Relaxed structures: Li2PbGeS4

In Li2PbGeS4, every Pb atom was replaced by Sr or Sn. Each began in the structure of Li2PbGeS4, and the atoms and the lattice relaxed within its symmetry.

Li2PbGeS4 (I-42m), relaxed in PBEsol:
{"group": "I-42m", "cell": {"a": 6.498, "c": 7.677}, "sites": [["Ge", "2b", 0, 0, 0.5], ["Li", "4d", 0, 0.5, 0.25], ["Pb", "2a", 0, 0, 0], ["S", "8i", 0.1984, 0.1984, 0.3346]]}

Li2SrGeS4 (I-42m), relaxed in r2SCAN:
{"group": "I-42m", "cell": {"a": 6.561, "c": 7.824}, "sites": [["Ge", "2b", 0, 0, 0.5], ["Li", "4d", 0, 0.5, 0.25], ["S", "8i", 0.1958, 0.1958, 0.3378], ["Sr", "2a", 0, 0, 0]]}

Li2SnGeS4 (I-42m), unstable to distortion according to a learned potential, relaxed in PBEsol:
{"group": "I-42m", "cell": {"a": 6.48, "c": 7.512}, "sites": [["Ge", "2b", 0, 0, 0.5], ["Li", "4d", 0, 0.5, 0.25], ["S", "8i", 0.2, 0.2, 0.3327], ["Sn", "2a", 0, 0, 0]]}

Li2SnGeS4 (I-42m), unstable to distortion according to a learned potential, relaxed in r2SCAN:
{"group": "I-42m", "cell": {"a": 6.496, "c": 7.741}, "sites": [["Ge", "2b", 0, 0, 0.5], ["Li", "4d", 0, 0.5, 0.25], ["S", "8i", 0.1988, 0.1988, 0.3378], ["Sn", "2a", 0, 0, 0]]}
